Orthorhombic PtNiCu2 from first principles

The starting structure is that of Cu (Fm-3m), with 1/4 of the Cu replaced by Ni and 1/4 of the Cu replaced by Pt in one ordered arrangement.

Structure relaxed by PBEsol in the program VASP. Relaxed separately: the machine-learned potential MACE-MPA-0.

Computing times, on virtual CPUs of a shared server
Method | k-points | One run
PBEsol (VASP) | 14×11×7 | 1.9 min on 1 CPU
MACE-MPA-0 | n/a | under 1 s on 1 CPU
One run is the wall time to compute the 4-atom cell from scratch, at fixed geometry with those k-points, plus any analysis of its bands, orbitals and charges, which differs between methods.

The density of states is a broadened average over interpolated bands, and can be 20% or more from the value at the Fermi level itself. The properties listed below are for a state with no moment on Ni. The Fermi velocity is from interpolated bands, which at times puts it 10 to 20% too low.

Orthorhombic, Pmm2 (No. 25), with a = 2.624 Å, b = 3.584 Å, c = 5.163 Å
Ni 1a (0, 0, 0.493)
Cu 1a (0, 0, 0.012), 1d (1/2, 1/2, 0.250)
Pt 1d (1/2, 1/2, 0.745)

Formation energy (eV/atom): PBEsol gives −0.052, MACE-MPA-0 gives −0.064
Volume per atom (Å³): PBEsol gives 12.14, MACE-MPA-0 gives 12.73
Bulk modulus (GPa): PBEsol gives 208, MACE-MPA-0 gives 168
Density of states at E_F (states/eV per atom): PBEsol gives 0.99
Shear modulus (GPa): PBEsol gives 73, MACE-MPA-0 gives 63
Debye temperature from elasticity (K): PBEsol gives 344, MACE-MPA-0 gives 322
Highest phonon at Γ (cm⁻¹): PBEsol gives 250, MACE-MPA-0 gives 225
Mean Fermi velocity (10⁵ m/s): PBEsol gives 2.8

It has no band gap in PBEsol, and the states at the Fermi level are mainly Ni d and Pt d.

At 0 K, PBEsol finds no imaginary vibration at the zone centre.